Relaxed structures: YZn2Sn2

Films of YZn2Sn2 with (001) faces were cut to different thicknesses. Each has the bulk's composition, and bare surfaces. Indices refer to the conventional cell of the ordered crystal (Cmcm). The in-plane lattice was held at the bulk's, and all atoms relaxed.

The (001) surface of YZn2Sn2 (Cmcm), 4.3 Å film, relaxed in PBEsol (VASP):
10
Lattice="11.2197 0.0003 0 -0.8321 4.2399 0 0 0 15.1604" pbc="T T F"
Sn 1.564 2.509 6.078
Zn 0.283 0.056 6.249
Zn 9.938 1.95 6.433
Sn 5.718 1.122 6.696
Y 7.551 3.684 7.054
Y 2.836 0.557 8.106
Sn 4.67 3.118 8.464
Zn 0.449 2.29 8.728
Zn 10.104 4.185 8.911
Sn 8.824 1.732 9.083

The (001) surface of YZn2Sn2 (Cmcm), 6.5 Å film, relaxed in PBEsol (VASP):
15
Lattice="11.2197 0.0003 0 -0.8321 4.2399 0 0 0 17.3208" pbc="T T F"
Sn 1.906 2.576 6.276
Zn 0.617 0.121 6.503
Sn 5.477 1.075 6.473
Zn 10.097 1.982 6.496
Y 7.524 3.678 6.469
Y 3.037 0.596 8.66
Sn 8.063 1.582 8.66
Zn 0.508 2.301 8.66
Sn 5.023 3.187 8.66
Zn 9.671 4.1 8.66
Zn 0.617 0.121 10.818
Sn 5.477 1.075 10.848
Zn 10.097 1.982 10.825
Y 7.524 3.678 10.852
Sn 1.906 2.576 11.044

The (001) surface of YZn2Sn2 (Cmcm), 8.6 Å film, relaxed in PBEsol (VASP):
20
Lattice="11.2197 0.0003 0 -0.8321 4.2399 0 0 0 19.4811" pbc="T T F"
Sn 1.692 2.534 6.314
Zn 9.983 1.959 6.439
Sn 5.514 1.082 6.485
Zn 0.433 0.085 6.578
Y 7.517 3.677 6.563
Y 3.015 0.592 8.476
Sn 4.988 3.18 8.538
Sn 8.093 1.588 8.72
Zn 0.376 2.275 8.725
Zn 9.579 4.081 8.794
Zn 0.809 0.159 10.688
Zn 10.011 1.965 10.756
Sn 2.295 2.652 10.761
Sn 5.4 1.06 10.943
Y 7.373 3.649 11.005
Y 2.871 0.563 12.918
Zn 9.955 4.155 12.904
Zn 0.404 2.281 13.042
Sn 4.874 3.158 12.996
Sn 8.695 1.706 13.168
